Crystal record: Mg5Fe2Ge5 (Cmcm)

The starting structure is that of V2Al5Ge5 (Cmcm), with V replaced by Fe, and Al replaced by Mg.

VASP relaxed the atoms and the lattice in PBE, with PBE PAW potentials (Mg, Fe_pv, Ge_d), a 520 eV cutoff, Gaussian smearing of 0.1 eV and 5×5×2 k-points along the computed cell's own vectors. The spins are collinear and spin–orbit coupling is left out, so no moment has an orbital part. An atom's moment is the part within a sphere round it, so the atoms' moments needn't add up to the cell's. In a test, such moments on V to Ni lay typically 0.2 to 0.4 μB from measured ordered moments. In a test, a search of spin orders like the one below ended with antiparallel spins for three in four known antiferromagnets, and with parallel ones for seven in eight ferromagnets.

Computing times, on virtual CPUs of a shared server
Method | k-points | Work | Runs | Total CPU time
PBE (VASP) | 5×5×2 | 1 cell of 24 atoms, relaxed | 6 | 6.2 h
A total includes any relaxation, mostly from another method's geometry, and further runs for band edges, spin states, other properties or references, whose cells and meshes can differ.

The PBE formation energy is against the pure elements, each relaxed by the same method, and has no fitted corrections. In a test on known compounds, such values lay typically 0.05 eV per atom from measured enthalpies, and over 0.18 in one case of ten. It doesn't show whether the crystal is stable against other compounds.

The crystal is orthorhombic, Cmcm (No. 63), with a = 5.492 Å, b = 13.197 Å, c = 12.028 Å. These and the sites are of the conventional cell, and the computed one has 24 atoms.

Element | Site | Position | Spin moment in PBE (μB)
Mg | 4c | 0, 0.7078, 1/4 | −0.01
Mg | 8f | 0, 0.3296, 0.0345 | 0.00
Mg | 8f | 0, 0.0615, 0.1228 | 0.00
Fe | 8g | 0.2494, 0.3949, 1/4 | 1.82
Ge | 4c | 0, 0.2422, 1/4 | −0.03
Ge | 8f | 0, 0.1462, 0.5848 | −0.03
Ge | 8f | 0, 0.5229, 0.1426 | −0.04

Property | Method and value
Net spin moment of the 24-atom cell | PBE gives 6.89 μB
Formation energy | PBE gives −0.127 eV/atom
Volume | PBE gives 18.16 Å³ per atom

In PBE the state given has parallel spins, and no gap or one of under 0.1 eV. Its spins started with sizes of 3 μB on Fe. The crystal was first relaxed from a start with parallel spins, and two other patterns of signs were then tried at that geometry. The first state is the one given. The nearest other had antiparallel spins that cancel, and lay within 1 meV per atom of Fe of it, above or below. So small a difference leaves the true order open. The relaxation kept the symmetry of the atoms and their starting spins. Any distortions of under 0.02 Å were then averaged out.